Crystal record: Cd5S4Se (I-4)

Cd5S4Se was built from Zn5S4Se (I-4; itself made from ZnS by substitution) by replacing Zn by Cd.

The geometry is from r2SCAN (our DFT code, 500 eV cutoff) under symmetry constraints. Single-point runs followed with the hybrid HSE06 (VASP).

Computing times, on virtual CPUs of a shared AMD EPYC server
Method | k-points | One run
r2SCAN (our DFT code) | 5×5×5 | 1.9 min on 1 CPU
mBJ (VASP) | 5×5×5 | not given
HLE17 (VASP) | 5×5×5 | not given
HSE06 (VASP) | 3×3×3 | not given
DSH (VASP) | 3×3×3 | not given
One run is the wall time to compute the 10-atom cell from scratch, at fixed geometry with those k-points, plus any analysis of its bands, orbitals and charges, which differs between methods. One run of DSH (VASP) leaves out the run for its permittivity.

The formation energy's elemental references include the S8 molecule. For the thermal conductivity, force constants were fitted to randomly displaced supercells, with k-meshes of their own, for the phonons' Boltzmann equation with three-phonon, four-phonon and isotope scattering. The crystal is perfect, ordered and at its 0 K volume, and conduction and scattering by electrons are left out. With r2SCAN or PBEsol, half of about 90 measured crystals came within a fifth and nine in ten within a factor of 2, not counting the softest and most anharmonic, for which no value is given. A random alloy can conduct several times less than an ordered one, and tens of times less if its masses differ widely. A learned potential lacks long-range dipole forces, and is typically 10 to 25% from DFT.

The crystal is tetragonal (I-4). Its primitive cell in JSON:
{"lattice_angstrom": [[-4.6861, 4.6861, 2.9645], [4.6861, -4.6861, 2.9645], [4.6861, 4.6861, -2.9645]], "species": ["S", "S", "S", "S", "Cd", "Cd", "Cd", "Cd", "Cd", "Se"], "fractional": [[0.4002, 0.1974, 0.5982], [0.1979, 0.5998, 0.7972], [0.8026, 0.4007, 0.2028], [0.5993, 0.8021, 0.4018], [0.5354, 0.6369, 0.6916], [0.3631, 0.0547, 0.8985], [0.1562, 0.4646, 0.1015], [0.9453, 0.8438, 0.3084], [0.75, 0.25, 0.5], [0.0, 0.0, 0.0]]}

At 0 K, r2SCAN finds no imaginary vibration at the zone centre.

Method | Band gap (eV) | Formation energy (eV/atom) | Volume per atom (Å³) | Mean lattice thermal conductivity at 300 K (W/(m K))
r2SCAN | 1.43 | −0.811 | 26.04 | 9.6
HSE06 | 1.99 | n/a | n/a | n/a

In r2SCAN the gap is direct; the valence edge is mainly S p; the conduction edge is mainly Cd s and S s. Local-orbital LDA in the program CP2K disagrees on the band gap, giving 0.75 eV. PBEsol in our DFT code disagrees on the band gap, giving 0.89 eV.